Relaxed structures: Ga8Se5S3

The amount of Si in Ga8Se5S3 was varied, by putting it in place of one Ga atom (site 5 of 8) in cells of 48 and 16 atoms. In each cell the atoms and the lattice relaxed.

Ga8Se5S3 (P3m1), relaxed in PBE+D3(BJ) (VASP):
{"group": "P3m1", "cell": {"a": 3.703, "c": 31.367}, "sites": [["Ga", "1a", 0, 0, 0.0391], ["Ga", "1a", 0, 0, 0.457], ["Ga", "1a", 0, 0, 0.5351], ["Ga", "1a", 0, 0, 0.9614], ["Ga", "1b", "1/3", "2/3", 0.2173], ["Ga", "1b", "1/3", "2/3", 0.2953], ["Ga", "1c", "2/3", "1/3", 0.7062], ["Ga", "1c", "2/3", "1/3", 0.7839], ["S", "1a", 0, 0, 0.3282], ["S", "1c", "2/3", "1/3", 0.424], ["S", "1c", "2/3", "1/3", 0.5681], ["Se", "1a", 0, 0, 0.1787], ["Se", "1a", 0, 0, 0.6676], ["Se", "1a", 0, 0, 0.8225], ["Se", "1b", "1/3", "2/3", 0.0778], ["Se", "1b", "1/3", "2/3", 0.9228]]}

Si substituting for Ga (site 5 of 8) in Ga8Se5S3 (P3m1), 4.17% Si, spin-polarized, relaxed in PBE+D3(BJ) (VASP):
{"group": "P31m", "cell": {"a": 6.409, "c": 31.24}, "sites": [["Ga", "1a", 0, 0, 0.2179], ["Ga", "2b", "1/3", "2/3", 0.2151], ["Ga", "2b", "1/3", "2/3", 0.2928], ["Ga", "3c", 0, 0.3333, 0.7829], ["Ga", "3c", 0, 0.3333, 0.7046], ["Ga", "3c", 0, 0.666, 0.4638], ["Ga", "3c", 0, 0.666, 0.5423], ["Ga", "3c", 0, 0.6667, 0.0395], ["Ga", "3c", 0, 0.6668, 0.9614], ["S", "1a", 0, 0, 0.4307], ["S", "1a", 0, 0, 0.575], ["S", "2b", "1/3", "2/3", 0.43], ["S", "2b", "1/3", "2/3", 0.5754], ["S", "3c", 0, 0.6667, 0.6714], ["Se", "3c", 0, 0.3334, 0.9227], ["Se", "3c", 0, 0.3336, 0.0785], ["Se", "3c", 0, 0.6667, 0.8217], ["Se", "3c", 0, 0.6716, 0.1777], ["Se", "3c", 0, 0.6791, 0.333], ["Si", "1a", 0, 0, 0.2963]]}

Si substituting for Ga (site 5 of 8) in Ga8Se5S3 (P3m1), 12.5% Si, spin-polarized, relaxed in PBE+D3(BJ) (VASP):
16
Lattice="3.7036 0 0 -1.8518 -3.2074 0 0 0 -31.0562" pbc="T T T"
Ga 0 0 -29.779
Se 0 -2.138 -28.564
Se 0 0 -25.468
Ga 1.852 -1.069 -24.271
Si 1.852 -1.069 -21.884
Se 0 0 -20.789
S 1.852 -1.069 -17.764
Ga 0 0 -16.719
Ga 0 0 -14.266
S 1.852 -1.069 -13.236
S 0 0 -10.228
Ga 0 -2.138 -9.193
Ga 0 -2.138 -6.748
Se 0 0 -5.537
Se 0 -2.138 -2.374
Ga 0 0 -1.163
